Relaxed structures: SrBi2ZrO6

In SrBi2ZrO6 at 4 GPa, every Zr atom was replaced by Ti, Sn or Hf. Each began in the structure of SrBi2ZrO6, and the atoms and the lattice relaxed at 4 GPa within its symmetry.

SrBi2ZrO6 (R3), at 4 GPa, relaxed in r2SCAN+D3(BJ) (our DFT code):
{"group": "R3", "cell": {"a": 5.971, "c": 14.431}, "sites": [["Bi", "3a", 0, 0, 0.2736], ["Bi", "3a", 0, 0, 0.7757], ["O", "9b", 0.0106, 0.7471, 0.3851], ["O", "9b", 0.0668, 0.3416, 0.5495], ["Sr", "3a", 0, 0, 0.0068], ["Zr", "3a", 0, 0, 0.4921]]}

SrBi2ZrO6 (R3), at 4 GPa, relaxed in mBEEF (VASP):
{"group": "R3", "cell": {"a": 5.961, "c": 14.936}, "sites": [["Bi", "3a", 0, 0, 0.2787], ["Bi", "3a", 0, 0, 0.7787], ["O", "9b", 0.0132, 0.7457, 0.3861], ["O", "9b", 0.0603, 0.3369, 0.5474], ["Sr", "3a", 0, 0, 0.0031], ["Zr", "3a", 0, 0, 0.4908]]}

SrBi2TiO6 (R3), at 4 GPa, relaxed in r2SCAN (our DFT code):
{"group": "R3", "cell": {"a": 5.869, "c": 14.28}, "sites": [["Bi", "3a", 0, 0, 0.2738], ["Bi", "3a", 0, 0, 0.7724], ["O", "9b", 0.0074, 0.7484, 0.3874], ["O", "9b", 0.0165, 0.4167, 0.216], ["Sr", "3a", 0, 0, 0.0043], ["Ti", "3a", 0, 0, 0.4912]]}

SrBi2TiO6 (R3), at 4 GPa, relaxed in PBEsol (our DFT code):
{"group": "R3", "cell": {"a": 5.836, "c": 14.238}, "sites": [["Bi", "3a", 0, 0, 0.2722], ["Bi", "3a", 0, 0, 0.7721], ["O", "9b", 0.0058, 0.7464, 0.3882], ["O", "9b", 0.0165, 0.4131, 0.2163], ["Sr", "3a", 0, 0, 0.0033], ["Ti", "3a", 0, 0, 0.4907]]}

SrBi2TiO6 (R3), at 4 GPa, relaxed in r2SCAN+D3(BJ) (our DFT code):
{"group": "R3", "cell": {"a": 5.857, "c": 14.118}, "sites": [["Bi", "3a", 0, 0, 0.2719], ["Bi", "3a", 0, 0, 0.7713], ["O", "9b", 0.0077, 0.749, 0.3872], ["O", "9b", 0.0161, 0.416, 0.2168], ["Sr", "3a", 0, 0, 0.0054], ["Ti", "3a", 0, 0, 0.4913]]}

SrBi2TiO6 (R3), at 4 GPa, relaxed in mBEEF (VASP):
{"group": "R3", "cell": {"a": 5.851, "c": 14.651}, "sites": [["Bi", "3a", 0, 0, 0.2777], ["Bi", "3a", 0, 0, 0.7755], ["O", "9b", 0.0103, 0.7467, 0.3881], ["O", "9b", 0.0206, 0.4129, 0.214], ["Sr", "3a", 0, 0, 0.0018], ["Ti", "3a", 0, 0, 0.4905]]}

SrBi2SnO6 (R3), at 4 GPa, relaxed in r2SCAN (our DFT code):
{"group": "R3", "cell": {"a": 5.956, "c": 14.557}, "sites": [["Bi", "3a", 0, 0, 0.2732], ["Bi", "3a", 0, 0, 0.7764], ["O", "9b", 0.0043, 0.745, 0.387], ["O", "9b", 0.0665, 0.3367, 0.5496], ["Sn", "3a", 0, 0, 0.4878], ["Sr", "3a", 0, 0, 0.0046]]}

SrBi2SnO6 (R3), at 4 GPa, relaxed in PBEsol (our DFT code):
{"group": "R3", "cell": {"a": 5.925, "c": 14.604}, "sites": [["Bi", "3a", 0, 0, 0.2723], ["Bi", "3a", 0, 0, 0.7761], ["O", "9b", 0.0044, 0.7422, 0.3874], ["O", "9b", 0.0622, 0.3369, 0.5502], ["Sn", "3a", 0, 0, 0.4876], ["Sr", "3a", 0, 0, 0.0031]]}

SrBi2SnO6 (R3), at 4 GPa, relaxed in r2SCAN+D3(BJ) (our DFT code):
{"group": "R3", "cell": {"a": 5.945, "c": 14.41}, "sites": [["Bi", "3a", 0, 0, 0.2717], ["Bi", "3a", 0, 0, 0.7755], ["O", "9b", 0.0051, 0.7457, 0.3866], ["O", "9b", 0.0664, 0.3369, 0.5503], ["Sn", "3a", 0, 0, 0.4882], ["Sr", "3a", 0, 0, 0.0057]]}

SrBi2SnO6 (R3), at 4 GPa, relaxed in mBEEF (VASP):
{"group": "R3", "cell": {"a": 5.941, "c": 14.893}, "sites": [["Bi", "3a", 0, 0, 0.2208], ["Bi", "3a", 0, 0, 0.7241], ["O", "9b", 0.0016, 0.3924, 0.7852], ["O", "9b", 0.0774, 0.6735, 0.2788], ["Sn", "3a", 0, 0, 0.5138], ["Sr", "3a", 0, 0, 0.9974]]}

SrBi2HfO6 (R3), at 4 GPa, relaxed in r2SCAN (our DFT code) (doubtful: two programs disagree under PBEsol):
{"group": "R3", "cell": {"a": 5.965, "c": 14.575}, "sites": [["Bi", "3a", 0, 0, 0.2745], ["Bi", "3a", 0, 0, 0.7766], ["Hf", "3a", 0, 0, 0.4905], ["O", "9b", 0.0089, 0.7467, 0.386], ["O", "9b", 0.0665, 0.3381, 0.549], ["Sr", "3a", 0, 0, 0.0052]]}

SrBi2HfO6 (R3), at 4 GPa, relaxed in PBEsol (our DFT code) (doubtful: two programs disagree under PBEsol):
{"group": "R3", "cell": {"a": 5.926, "c": 14.589}, "sites": [["Bi", "3a", 0, 0, 0.2243], ["Bi", "3a", 0, 0, 0.7268], ["Hf", "3a", 0, 0, 0.5098], ["O", "9b", 0.0035, 0.3943, 0.7837], ["O", "9b", 0.0776, 0.6756, 0.2799], ["Sr", "3a", 0, 0, 0.9964]]}

SrBi2HfO6 (R3), at 4 GPa, relaxed in r2SCAN+D3(BJ) (our DFT code):
{"group": "R3", "cell": {"a": 5.954, "c": 14.431}, "sites": [["Bi", "3a", 0, 0, 0.273], ["Bi", "3a", 0, 0, 0.7757], ["Hf", "3a", 0, 0, 0.4909], ["O", "9b", 0.0096, 0.7473, 0.3857], ["O", "9b", 0.0663, 0.3385, 0.5497], ["Sr", "3a", 0, 0, 0.0063]]}

SrBi2HfO6 (R3), at 4 GPa, relaxed in mBEEF (VASP):
{"group": "R3", "cell": {"a": 5.937, "c": 14.883}, "sites": [["Bi", "3a", 0, 0, 0.2213], ["Bi", "3a", 0, 0, 0.7224], ["Hf", "3a", 0, 0, 0.5108], ["O", "9b", 0.0604, 0.3341, 0.1192], ["O", "9b", 0.0794, 0.6779, 0.2796], ["Sr", "3a", 0, 0, 0.9972]]}
